Crystal record: Ca2VSi2O8 (P4bm)

The starting structure is that of Sr2TiSi2O8 (P4bm), with Ti replaced by V, and Sr replaced by Ca.

Method
VASP relaxed the atoms and the lattice in PBE+U, with PBE PAW potentials (O, Si, Ca_pv, V_pv), a 520 eV cutoff, Gaussian smearing of 0.05 eV, U = 3.25 eV on V d and 3×3×5 k-points along the computed cell's own vectors. r2SCAN was run once at that geometry, with no U, from the same starting spins. The spins are collinear and spin–orbit coupling is left out, so no moment has an orbital part. An atom's moment is the part within a sphere round it, so the atoms' moments needn't add up to the cell's. In a test, such moments on V to Ni lay typically 0.2 to 0.4 μB from measured ordered moments. In a test, a search of spin orders like the one below ended with antiparallel spins for three in four known antiferromagnets, and with parallel ones for seven in eight ferromagnets.

Computing times, on virtual CPUs of a shared server
Method | k-points | Work | Runs | Total CPU time
PBE+U (VASP) | 3×3×5 | 1 cell of 26 atoms, relaxed | 3 | 42 min
r2SCAN (VASP) | 3×3×5 | 1 cell of 26 atoms, fixed geometry | 1 | 40 min
A total includes any relaxation, mostly from another method's geometry, and further runs for band edges, spin states, other properties or references, whose cells and meshes can differ.

A machine-learned potential finds that the relaxed structure, once disturbed, distorts and gains about 33 meV per atom or more. The PBE+U formation energy is against the pure elements, each relaxed by the same method but with no U on V. It includes the fitted corrections of Wang et al. (2021) that the Materials Project uses: −0.687 eV for each O and −1.700 eV for each V. In a test on known compounds, such values lay typically 0.05 eV per atom from measured enthalpies, and over 0.18 in one case of ten. It doesn't show whether the crystal is stable against other compounds.

Structure
The crystal is tetragonal (P4bm). Its 26-atom cell in JSON:
{"lattice_angstrom": [[8.3737, 0.0, 0.0], [0.0, 8.3737, 0.0], [0.0, 0.0, 4.9948]], "species": ["O", "O", "O", "O", "O", "O", "O", "O", "O", "O", "O", "O", "O", "O", "O", "O", "Si", "Si", "Si", "Si", "Ca", "Ca", "Ca", "Ca", "V", "V"], "fractional": [[0.5, 0.0, 0.6502], [0.0, 0.5, 0.6502], [0.3616, 0.8616, 0.2112], [0.6384, 0.1384, 0.2112], [0.8616, 0.6384, 0.2112], [0.1384, 0.3616, 0.2112], [0.2036, 0.9168, 0.6894], [0.7964, 0.0832, 0.6894], [0.7036, 0.5832, 0.6894], [0.2964, 0.4168, 0.6894], [0.0832, 0.2036, 0.6894], [0.9168, 0.7964, 0.6894], [0.4168, 0.7036, 0.6894], [0.5832, 0.2964, 0.6894], [0.5, 0.5, 0.2229], [0.0, 0.0, 0.2229], [0.3678, 0.8678, 0.5317], [0.6322, 0.1322, 0.5317], [0.8678, 0.6322, 0.5317], [0.1322, 0.3678, 0.5317], [0.1825, 0.6825, 0.9718], [0.8175, 0.3175, 0.9718], [0.6825, 0.8175, 0.9718], [0.3175, 0.1825, 0.9718], [0.5, 0.5, 0.5558], [0.0, 0.0, 0.5558]]}

Spin moments in μB, in the same order of atoms:
PBE+U: 0.00 0.00 0.00 0.00 0.00 0.00 0.00 0.00 0.00 0.00 0.00 0.00 0.00 0.00 −0.09 −0.09 0.00 0.00 0.00 0.00 0.01 0.01 0.01 0.01 1.04 1.04
r2SCAN: 0.00 0.00 0.00 0.00 0.00 0.00 0.00 0.00 0.00 0.00 0.00 0.00 0.00 0.00 −0.11 −0.11 0.00 0.00 0.00 0.00 0.01 0.01 0.01 0.01 1.02 1.02

Results
Net spin moment of the 26-atom cell: PBE+U gives 2.00 μB, r2SCAN gives 2.00 μB
Formation energy: PBE+U gives −3.136 eV/atom
Volume: PBE+U gives 13.47 Å³ per atom

In PBE+U the state given has parallel spins, and a gap at the computed k-points. Its spins started with sizes of 3 μB on V. The crystal was first relaxed from a start with parallel spins, and one other pattern of signs was then tried at that geometry. The first state is the one given. The other had antiparallel spins that cancel, and lay within 1 meV per atom of V of it, above or below. So small a difference leaves the true order open. The relaxation kept the symmetry of the atoms and their starting spins. Any distortions of under 0.02 Å were then averaged out.